Relaxed structures: SrScAgSeTe2

Films of SrScAgSeTe2 were cut with (010) or (110) faces. Each has the bulk's composition, and bare surfaces. Indices refer to the conventional cell of the ordered crystal (Cmcm). The in-plane lattice was held at the bulk's, and all atoms relaxed.

SrScAgSeTe2 (Cmcm), relaxed in r2SCAN+D3(BJ)-ATM:
{"group": "Cmcm", "cell": {"a": 4.274, "b": 14.246, "c": 10.628}, "sites": [["Ag", "4c", 0, 0.4745, 0.75], ["Sc", "4a", 0, 0, 0], ["Se", "4c", 0, 0.08, 0.75], ["Sr", "4c", 0, 0.2578, 0.25], ["Te", "8f", 0, 0.3588, 0.546]]}

The (010) surface of SrScAgSeTe2 (Cmcm), 14.1 Å film, relaxed in HSE06:
24
Lattice="10.6775 0 0 0 4.2926 0 0 0 26.9292" pbc="T T F"
Sr 8.008 0 7.161
Te 0.406 0 7.766
Te 4.933 0 7.766
Se 8.008 2.146 9.068
Ag 2.669 0 9.279
Sc 0.097 2.146 9.807
Sc 5.242 2.146 9.807
Ag 8.008 0 10.6
Se 2.669 2.146 10.868
Te 5.682 0 11.896
Te 10.335 0 11.896
Sr 2.669 0 13.337
Sr 8.008 2.146 13.592
Te 0.343 2.146 15.034
Te 4.996 2.146 15.034
Se 8.008 0 16.061
Ag 2.669 2.146 16.329
Sc 5.436 0 17.122
Sc 10.581 0 17.122
Ag 8.008 2.146 17.65
Se 2.669 0 17.861
Te 5.745 2.146 19.163
Te 10.271 2.146 19.163
Sr 2.669 2.146 19.768

The (010) surface of SrScAgSeTe2 (Cmcm), 14.1 Å film, relaxed in PBEsol:
24
Lattice="10.5087 0 0 0 4.2274 0 0 0 26.9292" pbc="T T F"
Sr 7.882 0 7.205
Te 0.432 0 7.821
Te 4.822 0 7.821
Se 7.882 2.114 9.107
Ag 2.627 0 9.395
Sc 0.103 2.114 9.854
Sc 5.152 2.114 9.854
Ag 7.882 0 10.599
Se 2.627 2.114 10.948
Te 5.605 0 11.952
Te 10.158 0 11.952
Sr 2.627 0 13.409
Sr 7.882 2.114 13.52
Te 0.351 2.114 14.978
Te 4.903 2.114 14.978
Se 7.882 0 15.981
Ag 2.627 2.114 16.33
Sc 5.357 0 17.075
Sc 10.406 0 17.075
Ag 7.882 2.114 17.534
Se 2.627 0 17.822
Te 5.686 2.114 19.108
Te 10.077 2.114 19.108
Sr 2.627 2.114 19.724

The (010) surface of SrScAgSeTe2 (Cmcm), 14.1 Å film, relaxed in r2SCAN:
24
Lattice="10.6903 0 0 0 4.2996 0 0 0 26.9292" pbc="T T F"
Sr 8.018 0 7.151
Te 0.422 0 7.751
Te 4.923 0 7.751
Se 8.018 2.15 9.061
Ag 2.673 0 9.285
Sc 0.104 2.15 9.797
Sc 5.241 2.15 9.797
Ag 8.018 0 10.588
Se 2.673 2.15 10.865
Te 5.701 0 11.893
Te 10.335 0 11.893
Sr 2.673 0 13.347
Sr 8.018 2.15 13.582
Te 0.355 2.15 15.036
Te 4.99 2.15 15.036
Se 8.018 0 16.064
Ag 2.673 2.15 16.341
Sc 5.449 0 17.132
Sc 10.587 0 17.132
Ag 8.018 2.15 17.644
Se 2.673 0 17.869
Te 5.768 2.15 19.178
Te 10.268 2.15 19.178
Sr 2.673 2.15 19.779

The (010) surface of SrScAgSeTe2 (Cmcm), 14.1 Å film, relaxed in r2SCAN+D3(BJ)-ATM:
24
Lattice="10.6316 0 0 0 4.2761 0 0 0 26.9292" pbc="T T F"
Sr 7.974 0 7.162
Te 0.428 0 7.774
Te 4.888 0 7.774
Se 7.974 2.138 9.076
Ag 2.658 0 9.329
Sc 0.102 2.138 9.821
Sc 5.214 2.138 9.821
Ag 7.974 0 10.598
Se 2.658 2.138 10.904
Te 5.67 0 11.914
Te 10.277 0 11.914
Sr 2.658 0 13.366
Sr 7.974 2.138 13.563
Te 0.354 2.138 15.016
Te 4.961 2.138 15.016
Se 7.974 0 16.025
Ag 2.658 2.138 16.332
Sc 5.418 0 17.108
Sc 10.529 0 17.108
Ag 7.974 2.138 17.601
Se 2.658 0 17.853
Te 5.744 2.138 19.155
Te 10.204 2.138 19.155
Sr 2.658 2.138 19.767

The (110) surface of SrScAgSeTe2 (Cmcm), 8.1 Å film, relaxed in HSE06:
24
Lattice="10.6775 0 0 0 7.4665 0 0 0 20.8931" pbc="T T F"
Ag 8.008 0.167 6.367
Te 5.614 6.43 6.749
Te 10.403 6.43 6.749
Sr 2.669 5.484 7.796
Se 8.008 2.242 8.001
Se 2.669 1.037 8.083
Sc 5.378 1.185 8.505
Sc 10.638 1.185 8.505
Sr 8.008 5.207 8.765
Te 0.39 3.838 9.892
Te 4.948 3.838 9.892
Ag 2.669 2.255 10.421
Ag 8.008 1.443 10.472
Te 5.729 7.326 11.001
Te 10.287 7.326 11.001
Sr 2.669 5.957 12.128
Sc 0.039 2.513 12.388
Sc 5.299 2.513 12.388
Se 8.008 2.661 12.81
Se 2.669 1.455 12.892
Sr 8.008 5.68 13.097
Te 0.275 4.734 14.144
Te 5.064 4.734 14.144
Ag 2.669 3.531 14.526

The (110) surface of SrScAgSeTe2 (Cmcm), 8.1 Å film, relaxed in PBEsol:
24
Lattice="10.5087 0 0 0 7.3555 0 0 0 20.8931" pbc="T T F"
Ag 7.882 0.168 6.679
Te 5.549 6.266 6.82
Te 10.214 6.266 6.82
Sr 2.627 5.352 7.784
Se 7.882 2.313 8.035
Se 2.627 0.992 8.104
Sc 5.316 1.163 8.516
Sc 10.447 1.163 8.516
Sr 7.882 5.182 8.977
Te 0.439 3.806 9.909
Te 4.816 3.806 9.909
Ag 2.627 2.143 10.43
Ag 7.882 1.499 10.463
Te 5.693 7.193 10.984
Te 10.07 7.193 10.984
Sr 2.627 5.816 11.916
Sc 0.062 2.479 12.377
Sc 5.192 2.479 12.377
Se 7.882 2.651 12.789
Se 2.627 1.329 12.858
Sr 7.882 5.646 13.109
Te 0.295 4.732 14.073
Te 4.96 4.732 14.073
Ag 2.627 3.474 14.214

The (110) surface of SrScAgSeTe2 (Cmcm), 8.1 Å film, relaxed in r2SCAN:
24
Lattice="10.6903 0 0 0 7.4874 0 0 0 20.8931" pbc="T T F"
Ag 8.018 0.134 6.513
Te 5.627 6.419 6.747
Te 10.408 6.419 6.747
Sr 2.673 5.457 7.76
Se 8.018 2.277 7.987
Se 2.673 0.98 8.13
Sc 5.392 1.166 8.499
Sc 10.644 1.166 8.499
Sr 8.018 5.211 8.84
Te 0.428 3.846 9.891
Te 4.917 3.846 9.891
Ag 8.018 1.477 10.446
Ag 2.673 2.231 10.447
Te 5.773 7.35 11.002
Te 10.262 7.35 11.002
Sr 2.673 5.984 12.053
Sc 0.047 2.542 12.394
Sc 5.299 2.542 12.394
Se 8.018 2.728 12.763
Se 2.673 1.431 12.906
Sr 8.018 5.739 13.134
Te 0.282 4.776 14.146
Te 5.063 4.776 14.146
Ag 2.673 3.574 14.38

The (110) surface of SrScAgSeTe2 (Cmcm), 8.1 Å film, relaxed in r2SCAN+D3(BJ)-ATM:
24
Lattice="10.6316 0 0 0 7.4371 0 0 0 20.8931" pbc="T T F"
Ag 7.974 0.142 6.538
Te 5.601 6.353 6.764
Te 10.346 6.353 6.764
Sr 2.658 5.4 7.762
Se 7.974 2.288 7.987
Se 2.658 0.982 8.115
Sc 5.366 1.164 8.493
Sc 10.582 1.164 8.493
Sr 7.974 5.198 8.891
Te 0.431 3.826 9.903
Te 4.885 3.826 9.903
Ag 7.974 1.496 10.445
Ag 2.658 2.187 10.448
Te 5.747 7.295 10.99
Te 10.201 7.295 10.99
Sr 2.658 5.922 12.002
Sc 0.05 2.519 12.4
Sc 5.266 2.519 12.4
Se 7.974 2.701 12.778
Se 2.658 1.395 12.906
Sr 7.974 5.72 13.131
Te 0.285 4.767 14.129
Te 5.031 4.767 14.129
Ag 2.658 3.541 14.355
